Relaxed structures: Ag2ZnSnO4

Films of Ag2ZnSnO4 with (010) faces were cut to different thicknesses. Each has the bulk's composition, and bare surfaces. Indices refer to the conventional cell of the ordered crystal (C2/m). On the hexagonal axes of the simpler crystal in which Zn and Sn aren't told apart, (010) is of the type {11-20}. The in-plane lattice was held at the bulk's, and all atoms relaxed.

The (010) surface of Ag2ZnSnO4 (C2/m), 4.8 Å film, relaxed in PBE (VASP):
24
Lattice="5.5471 0 0 -1.9007 12.658 0 0 0 16.2092" pbc="T T F"
O 3.912 1.106 6.408
O -0.266 11.552 6.408
Sn 0 0 6.542
Ag 3.708 3.239 6.588
O 3.479 5.326 6.573
O 0.168 7.332 6.573
Ag -0.061 9.419 6.588
Zn 1.823 6.329 6.713
Zn 2.774 0 8.105
O 1.008 1.029 8.105
Ag 0.909 3.129 8.105
O 0.765 5.146 8.105
Sn -0.95 6.329 8.105
O 2.881 7.512 8.105
Ag 2.737 9.529 8.105
O 2.638 11.629 8.105
Zn 1.823 6.329 9.497
Ag 3.708 3.239 9.621
O 3.479 5.326 9.637
O 0.168 7.332 9.637
Ag -0.061 9.419 9.621
Sn 0 0 9.667
O 3.912 1.106 9.801
O -0.266 11.552 9.801

The (010) surface of Ag2ZnSnO4 (C2/m), 6.4 Å film, relaxed in PBE (VASP):
32
Lattice="5.5471 0 0 -1.9007 12.658 0 0 0 17.8139" pbc="T T F"
O 3.921 1.03 6.358
O -0.275 11.628 6.358
Ag 3.726 3.156 6.544
O 3.449 5.263 6.48
O 0.198 7.395 6.48
Ag -0.079 9.502 6.544
Zn 1.823 6.329 6.737
Sn 0 0 6.758
Sn -0.95 6.329 7.811
Zn 2.774 0 8.047
O 0.771 5.234 8.144
O 2.876 7.424 8.144
O 0.983 1.067 8.201
Ag 0.888 3.167 8.187
Ag 2.759 9.491 8.187
O 2.663 11.591 8.201
Ag 3.709 3.162 9.627
O 3.613 5.262 9.613
O 0.033 7.396 9.613
Ag -0.063 9.496 9.627
O 3.826 1.095 9.669
O -0.18 11.563 9.669
Zn 1.823 6.329 9.766
Sn 0 0 10.003
Zn 2.774 0 11.077
Sn -0.95 6.329 11.055
O 1.148 1.066 11.334
Ag 0.871 3.173 11.27
Ag 2.776 9.485 11.27
O 2.498 11.592 11.334
O 0.675 5.299 11.456
O 2.971 7.359 11.456

The (010) surface of Ag2ZnSnO4 (C2/m), 8.0 Å film, relaxed in PBE (VASP):
40
Lattice="5.5471 0 0 -1.9007 12.658 0 0 0 19.4185" pbc="T T F"
O 3.908 1.053 6.335
O -0.262 11.605 6.335
Sn 0 0 6.578
Ag 3.732 3.19 6.587
O 3.478 5.275 6.582
O 0.169 7.383 6.582
Ag -0.086 9.468 6.587
Zn 1.823 6.329 6.755
Sn -0.95 6.329 8.005
Zn 2.774 0 8.065
O 0.954 1.062 8.098
Ag 0.894 3.176 8.146
O 0.804 5.217 8.146
O 2.842 7.441 8.146
Ag 2.752 9.482 8.146
O 2.692 11.596 8.098
Sn 0 0 9.709
O 3.769 1.038 9.709
Ag 3.719 3.178 9.709
O 3.693 5.289 9.709
Zn 1.823 6.329 9.709
O -0.047 7.369 9.709
Ag -0.073 9.48 9.709
O -0.123 11.62 9.709
O 0.954 1.062 11.321
Ag 0.894 3.176 11.273
O 0.804 5.217 11.272
O 2.842 7.441 11.272
Ag 2.752 9.482 11.273
O 2.692 11.596 11.321
Zn 2.774 0 11.353
Sn -0.95 6.329 11.413
Zn 1.823 6.329 12.664
Sn 0 0 12.84
Ag 3.732 3.19 12.831
O 3.478 5.275 12.837
O 0.169 7.383 12.837
Ag -0.086 9.468 12.831
O 3.908 1.053 13.083
O -0.262 11.605 13.083
